Relaxed structures: SrAgIn2

One point defect at a time was put into SrAgIn2: Sr vacancy; In vacancy; Ag-on-In antisite. The perfect cell has 32 atoms. Its lattice was held, and the atoms relaxed.

SrAgIn2 (Cmcm), relaxed in r2SCAN:
{"group": "Cmcm", "cell": {"a": 4.816, "b": 11.274, "c": 7.661}, "sites": [["Ag", "4c", 0, 0.2101, 0.75], ["In", "8f", 0, 0.364, 0.055], ["Sr", "4c", 0, 0.0778, 0.25]]}

SrAgIn2 (Cmcm), relaxed in PBEsol:
{"group": "Cmcm", "cell": {"a": 4.754, "b": 11.118, "c": 7.593}, "sites": [["Ag", "4c", 0, 0.2101, 0.75], ["In", "8f", 0, 0.364, 0.0539], ["Sr", "4c", 0, 0.0775, 0.25]]}

A neutral Sr vacancy in SrAgIn2 (Cmcm), 32-atom cell, relaxed in r2SCAN:
{"group": "Fmm2", "cell": {"a": 9.631, "b": 15.321, "c": 22.548}, "sites": [["Ag", "4a", 0, 0, 0.2301], ["Ag", "4a", 0, 0, 0.7263], ["Ag", "8b", 0.25, 0.25, 0.2692], ["Ag", "8c", 0, 0.2422, 0.0192], ["Ag", "8d", 0.2497, 0, 0.981], ["In", "8c", 0, 0.0962, 0.9416], ["In", "8c", 0, 0.0972, 0.4524], ["In", "8c", 0, 0.1522, 0.8044], ["In", "8c", 0, 0.1526, 0.3064], ["In", "16e", 0.2366, 0.1489, 0.5577], ["In", "16e", 0.2495, 0.0969, 0.6921], ["Sr", "4a", 0, 0, 0.0855], ["Sr", "8b", 0.25, 0.25, 0.4144], ["Sr", "8c", 0, 0.2488, 0.6614], ["Sr", "8d", 0.2476, 0, 0.3364]]}

A neutral Sr vacancy in SrAgIn2 (Cmcm), 32-atom cell, relaxed in PBEsol:
{"group": "Fmm2", "cell": {"a": 9.508, "b": 15.187, "c": 22.236}, "sites": [["Ag", "4a", 0, 0, 0.2301], ["Ag", "4a", 0, 0, 0.7258], ["Ag", "8b", 0.25, 0.25, 0.2695], ["Ag", "8c", 0, 0.2424, 0.0194], ["Ag", "8d", 0.25, 0, 0.4806], ["In", "8c", 0, 0.0967, 0.9417], ["In", "8c", 0, 0.0977, 0.4508], ["In", "8c", 0, 0.1516, 0.8045], ["In", "8c", 0, 0.152, 0.307], ["In", "16e", 0.2357, 0.1482, 0.5578], ["In", "16e", 0.2493, 0.0975, 0.6923], ["Sr", "4a", 0, 0, 0.0855], ["Sr", "8b", 0.25, 0.25, 0.4145], ["Sr", "8c", 0, 0.2495, 0.6618], ["Sr", "8d", 0.2485, 0, 0.3363]]}

A neutral In vacancy in SrAgIn2 (Cmcm), 32-atom cell, relaxed in r2SCAN:
31
Lattice="-4.8157 0 -7.6605 4.8157 0 -7.6605 -4.8157 -11.2741 0" pbc="T T T"
Sr -2.408 -4.746 -13.484
Ag -0.039 -2.394 -13.487
Sr -4.756 -10.415 -13.297
Ag -2.408 -7.993 -13.249
In -4.858 -7.113 -11.962
In -2.408 -1.557 -11.859
In 0.085 -4.018 -11.125
In -2.408 -9.902 -10.953
Sr -2.408 -6.574 -9.652
Ag -2.408 -3.426 -9.676
Ag -4.817 -8.919 -9.641
Sr -0.16 -0.922 -9.335
In -4.805 -4.162 -8.147
In -0.011 -4.162 -8.147
In -2.408 -9.703 -8.012
In -7.224 -9.553 -8.011
In -4.857 -7.223 -7.292
In 0.041 -7.223 -7.292
In 2.408 -1.395 -7.183
Sr -2.408 -4.692 -5.918
Ag 0.039 -2.394 -5.827
Ag -2.408 -7.993 -5.732
Sr -4.876 -10.415 -5.636
In -4.774 -7.113 -4.301
In -2.408 -1.623 -4.323
In -0.085 -4.018 -3.465
In -2.408 -9.759 -3.362
Ag -4.815 -8.919 -1.981
Sr -2.408 -6.422 -2.026
Ag -2.408 -3.182 -1.837
Sr 0.16 -0.922 -1.675

A neutral In vacancy in SrAgIn2 (Cmcm), 32-atom cell, relaxed in PBEsol:
31
Lattice="-4.7542 0 -7.5933 4.7542 0 -7.5933 -4.7542 -11.1181 0" pbc="T T T"
Ag -0.033 -2.36 -13.357
Sr -2.377 -4.69 -13.345
Sr -4.708 -10.274 -13.204
Ag -2.377 -7.888 -13.154
In -4.794 -7.033 -11.83
In -2.377 -1.53 -11.763
In 0.079 -3.98 -11.026
In -2.377 -9.74 -10.89
Ag -2.377 -3.363 -9.579
Ag -4.754 -8.795 -9.537
Sr -2.377 -6.472 -9.546
Sr -0.158 -0.905 -9.276
In -4.745 -4.088 -8.055
In -0.009 -4.088 -8.055
In -2.377 -9.583 -7.952
In -7.131 -9.447 -7.944
In -4.793 -7.108 -7.221
In 0.039 -7.108 -7.221
In 2.377 -1.414 -7.148
Sr -2.377 -4.634 -5.843
Ag 0.033 -2.36 -5.763
Ag -2.377 -7.879 -5.697
Sr -4.8 -10.274 -5.611
In -2.377 -1.575 -4.302
In -4.715 -7.033 -4.237
In -2.377 -9.606 -3.355
In -0.079 -3.98 -3.433
Sr -2.377 -6.333 -1.986
Ag -4.754 -8.795 -1.943
Ag -2.377 -3.14 -1.848
Sr 0.158 -0.905 -1.683

A neutral Ag-on-In antisite in SrAgIn2 (Cmcm), 32-atom cell, relaxed in r2SCAN:
32
Lattice="-4.8157 0 -7.6605 4.8157 0 -7.6605 -4.8157 -11.2741 0" pbc="T T T"
Sr -4.773 -10.436 -13.404
Ag -2.408 -8.022 -13.407
Sr -2.408 -4.768 -13.428
Ag -0.022 -2.39 -13.42
In -4.829 -7.178 -11.92
In -2.408 -1.545 -11.901
In 0.034 -4.072 -11.077
In -2.408 -9.766 -11.049
Ag -4.821 -8.904 -9.586
Sr -2.408 -6.502 -9.591
Ag -2.408 -3.266 -9.555
Sr -0.047 -0.879 -9.515
In -7.224 -9.798 -8.096
In -2.408 -9.727 -8.068
In -4.803 -4.082 -8.094
In -0.013 -4.082 -8.094
In -4.821 -7.191 -7.25
In 0.005 -7.191 -7.25
Ag -2.408 -1.482 -7.166
In 2.408 -1.5 -7.231
Ag -2.408 -8.005 -5.751
Sr -2.408 -4.715 -5.809
Ag 0.022 -2.39 -5.759
Sr -4.859 -10.436 -5.744
In -4.802 -7.178 -4.259
In -2.408 -1.561 -4.277
In -2.408 -9.737 -3.424
In -0.034 -4.072 -3.416
Ag -4.81 -8.904 -1.925
Sr -2.408 -6.496 -1.921
Ag -2.408 -3.234 -1.892
Sr 0.047 -0.879 -1.855

A neutral Ag-on-In antisite in SrAgIn2 (Cmcm), 32-atom cell, relaxed in PBEsol:
32
Lattice="-4.7542 0 -7.5933 4.7542 0 -7.5933 -4.7542 -11.1181 0" pbc="T T T"
Sr -4.718 -10.294 -13.297
Ag -2.377 -7.913 -13.303
Sr -2.377 -4.708 -13.3
Ag -0.019 -2.354 -13.292
In -4.764 -7.085 -11.8
In -2.377 -1.522 -11.796
In -2.377 -9.618 -10.97
In 0.025 -4.026 -10.981
Ag -4.76 -8.781 -9.492
Sr -2.377 -6.405 -9.497
Ag -2.377 -3.215 -9.473
Sr -0.047 -0.865 -9.441
In -7.131 -9.685 -8.016
In -2.377 -9.597 -7.995
In -4.739 -4.012 -8.007
In -0.015 -4.012 -8.007
In -4.757 -7.08 -7.189
In 0.003 -7.08 -7.189
In 2.377 -1.499 -7.184
Ag -2.377 -1.484 -7.124
Sr -4.79 -10.294 -5.704
Ag -2.377 -7.891 -5.704
Sr -2.377 -4.651 -5.74
Ag 0.019 -2.354 -5.698
In -2.377 -1.52 -4.253
In -4.745 -7.085 -4.207
In -2.377 -9.596 -3.404
In -0.025 -4.026 -3.387
Ag -4.749 -8.781 -1.898
Sr -2.377 -6.406 -1.893
Ag -2.377 -3.189 -1.897
Sr 0.047 -0.865 -1.848
